Computed properties of TiAg3Al8 (C222)

This crystal was modelled from TiCu3Al8 (C222; itself made from Al2Cu by substitution) by replacing Cu by Ag.

How was it computed?
Structure relaxed by PBEsol in the program VASP. Relaxed separately: the machine-learned potential PET-OMat-S.

Computing times, on virtual CPUs of a shared server
Method | k-points | One run
PBEsol (VASP) | 7×7×4 | 4.4 min on 2 CPUs
PET-OMat-S | n/a | under 1 s on 1 CPU
One run is the wall time to compute the 12-atom cell from scratch, at fixed geometry with those k-points, plus any analysis of its bands, orbitals and charges, which differs between methods.

A machine-learned potential finds that this structure, once disturbed, distorts and gains at least 130 meV per atom. The density of states is a broadened average over interpolated bands, and can be 20% or more from the value at the Fermi level itself.

Where are the atoms?
The crystal is orthorhombic (C222). Its primitive cell in extended XYZ format, in Å:
12
Lattice="2.6726 -4.5832 0 2.6726 4.5832 0 0 0 8.5805" pbc="T T T"
Al 3.952 0.93 6.432
Al 1.336 2.292 4.854
Al 1.336 2.292 7.703
Al 1.393 -0.93 6.432
Al 1.393 0.93 2.149
Al 1.336 -2.292 0.878
Al 1.336 -2.292 3.726
Al 3.952 -0.93 2.149
Ti 2.673 0 4.29
Ag 2.673 0 0
Ag 0 0 0
Ag 0 0 4.29

What does the calculation predict?
Property | Method and value
Formation energy (eV/atom) | PBEsol gives 0.037, PET-OMat-S gives 0.064
Volume per atom (Å³) | PBEsol gives 17.52, PET-OMat-S gives 18.43
Density of states within 0.4 eV of E_F (states/eV per atom) | PBEsol gives 0.43

It has no band gap in PBEsol. The force field EAM has no result, as it relaxes the crystal to another structure.

What is known of its stability?
At 0 K, PET-OMat-S finds it unstable, with imaginary vibration at the zone centre (down to 46i cm⁻¹). In PBEsol it is unstable against its elements.